Relaxed structures: Y3Sc2InN6

In Y3Sc2InN6, every In atom was replaced by Al or Ga. Each began in the structure of Y3Sc2InN6, and the atoms and the lattice relaxed within its symmetry.

Y3Sc2GaN6 (P3m1), held on the lattice of Y3Sc2InN6, relaxed in PBE (VASP):
{"group": "P3m1", "cell": {"a": 3.372, "c": 16.292}, "sites": [["Ga", "1a", 0, 0, 0.5031], ["N", "1a", 0, 0, 0.2533], ["N", "1a", 0, 0, 0.7528], ["N", "1b", "1/3", "2/3", 0.4293], ["N", "1b", "1/3", "2/3", 0.9135], ["N", "1c", "2/3", "1/3", 0.0741], ["N", "1c", "2/3", "1/3", 0.5772], ["Sc", "1a", 0, 0, 0.9934], ["Sc", "1c", "2/3", "1/3", 0.8334], ["Y", "1b", "1/3", "2/3", 0.1634], ["Y", "1b", "1/3", "2/3", 0.6631], ["Y", "1c", "2/3", "1/3", 0.3433]]}
